Dy3Sc8Ni4 (Fm-3m)

The starting structure is that of Sc11Ru4 (Fm-3m), with the Sc on one of its sites replaced by Dy, and Ru replaced by Ni.

VASP relaxed the atoms and the lattice in PBE, with PBE PAW potentials (Sc_sv, Ni_pv, Dy_3), a 520 eV cutoff, Gaussian smearing of 0.1 eV and 4×4×4 k-points along the computed cell's own vectors. The spins are collinear and spin–orbit coupling is left out, so no moment has an orbital part. An atom's moment is the part within a sphere round it, so the atoms' moments needn't add up to the cell's.

Computing times, on virtual CPUs of a shared Intel Xeon server
Method | k-points | Work | Runs | Total CPU time
PBE (VASP) | 4×4×4 | 1 cell of 30 atoms, relaxed | 4 | 16 h
A total includes any relaxation, mostly from another method's geometry, and further runs for band edges, spin states, other properties or references, whose cells and meshes can differ.

The 4f electrons of Dy are frozen in the core, as in Dy³⁺, so no computed moment includes theirs. By Hund's rules the free ion has 10 μB, from spin and orbit together, and a crystal's field can lower that. The PBE formation energy is against the pure elements, each relaxed by the same method, and has no fitted corrections. In a test on known compounds, such values lay typically 0.05 eV per atom from measured enthalpies, and over 0.18 in one case of ten. It doesn't show whether the crystal is stable against other compounds.

The crystal is cubic, Fm-3m (No. 225), with a = 13.577 Å. These and the sites are of the conventional cell, and the computed one has 30 atoms.

Element | Site | Position | Spin moment in PBE, without the 4f electrons of Dy (μB)
Sc | 32f | 0.1153, 0.1153, 0.3847 | 0.00
Sc | 32f | 0.1648, 0.1648, 0.1648 | 0.00
Ni | 4a | 0, 0, 0 | 0.00
Ni | 4b | 0, 0, 1/2 | 0.00
Ni | 24d | 0, 1/4, 1/4 | 0.00
Dy | 24e | 0, 0, 0.1990 | 0.00

Net spin moment of the 30-atom cell, without the 4f electrons of Dy: PBE gives 0.00 μB
Formation energy: PBE gives −0.180 eV/atom
Volume: PBE gives 20.85 Å³ per atom

In PBE the state given has no atom with a moment of 0.1 μB or more, and no gap or one of under 0.1 eV. Its spins started with sizes of 1.5 μB on Ni. The crystal was first relaxed from a start with parallel spins, and two other patterns of signs were then tried at that geometry. Both ended with much the same moments as the first. An order that wasn't tried may lie lower. The relaxation kept the symmetry of the atoms and their starting spins. Any distortions of under 0.02 Å were then averaged out.